Tetragonal CaAg2AlS4 from first principles

The starting structure is a calculated one from the Alexandria database (agm004774455).

We optimised the atoms and lattice with plane-wave r2SCAN in our DFT code, keeping the symmetry. For comparison we relaxed it with PBEsol (our DFT code) and the machine-learned potential SevenNet-0.

Computing times, on virtual CPUs of a shared AMD EPYC server
Method | k-points | One run
r2SCAN (our DFT code) | 7×7×7 | 51 s on 1 CPU
r2SCAN (GPAW) | 7×7×7 | not given
PBEsol (our DFT code) | 7×7×7 | 35 s on 1 CPU
v2-sregTM (VASP) | 7×7×7 | not given
MS2 (GPAW) | 7×7×7 | not given
HSE06 (our DFT code) | 6×6×6 | 70 s on 4 CPUs
HSEsol+SOC (our DFT code) | 6×6×6 | 2.6 min on 16 CPUs
SevenNet-0 | n/a | under 1 s on 1 CPU
One run is the wall time to compute the 8-atom cell from scratch, at fixed geometry with those k-points, plus any analysis of its bands, orbitals and charges, which differs between methods.

The formation energy's elemental references include the S8 molecule. The density of states is a broadened average over interpolated bands, and can be 20% or more from the value at the Fermi level itself. A review of the runs doubts the density of states, as the average over energy may be far from the value at the Fermi level itself, and can even change the other way.

The crystal is tetragonal (I-42m). Its primitive cell in fractional coordinates:
a, b, c = 6.008, 6.008, 6.008 Å; α, β, γ = 110.57°, 110.57°, 107.3°
Al 0.5 0.5 0
S 0.5033 0.5033 0.3786
S 0.4967 0.8753 0
S 0.1247 0.1247 0.6214
S 0.8753 0.4967 0
Ca 0 0 0
Ag 0.75 0.25 0.5
Ag 0.25 0.75 0.5

At 0 K, PBEsol finds an imaginary vibration in a supercell of 64 atoms, which may only come from too few k-points.

Property | Method and value
Formation energy (eV/atom) | r2SCAN gives −1.047, PBEsol gives −0.898, SevenNet-0 gives −0.839
Volume per atom (Å³) | r2SCAN gives 20.85, PBEsol gives 20.09, SevenNet-0 gives 21.19
Density of states at E_F (states/eV per atom) | r2SCAN gives 0.32, PBEsol gives 0.31
Highest phonon at Γ (cm⁻¹) | PBEsol gives 433, SevenNet-0 gives 401

It has no band gap in r2SCAN, and the states at the Fermi level are mainly S p and Ag d. It has none in HSE06 or HSEsol+SOC either.